Computed properties of Cd3Al5 (P2/m)

The starting structure is that of Al (P6_3/mmc), with 3/8 of the Al replaced by Cd in one ordered arrangement.

The geometry is from r2SCAN (VASP, 520 eV cutoff) under symmetry constraints. Values from PBEsol (VASP) follow a separate relaxation.

Computing times, on virtual CPUs of a shared Intel Xeon server
Method | k-points | One run
r2SCAN (VASP) | 7×12×4 | not given
r2SCAN (GPAW) | 7×12×4 | 3 min on 8 CPUs
PBEsol (VASP) | 7×12×4 | not given
LAK (VASP) | 7×12×4 | not given
One run is the wall time to compute the 8-atom cell from scratch, at fixed geometry with those k-points, plus any analysis of its bands, orbitals and charges, which differs between methods.

A machine-learned potential finds that this structure, once disturbed, distorts and gains at least 29 meV per atom. The density of states is a broadened average over interpolated bands, and can be 20% or more from the value at the Fermi level itself.

Formation energy (eV/atom): r2SCAN gives 0.189, PBEsol gives 0.135
Volume per atom (Å³): r2SCAN gives 18.84, PBEsol gives 18.60
Density of states at E_F (states/eV per atom): r2SCAN gives 0.34, PBEsol gives 0.38

It has no band gap in r2SCAN. The machine-learned potential SevenNet-0 has no result, as it relaxes the parent to another structure.

In r2SCAN it is unstable against its elements.

data_Cd3Al5
_symmetry_space_group_name_H-M 'P2/m'
_symmetry_Int_Tables_number 10
_cell_length_a 4.862
_cell_length_b 2.996
_cell_length_c 10.37
_cell_angle_alpha 90
_cell_angle_beta 93.88
_cell_angle_gamma 90
loop_
_atom_site_label
_atom_site_fract_x
_atom_site_fract_y
_atom_site_fract_z
Al1 0 0 0
Al2 0.6969 0 0.231
Al3 0 0 0.5
Al4 0.5 0.5 0
Cd1 0.1941 0.5 0.2428
Cd2 0.5 0.5 0.5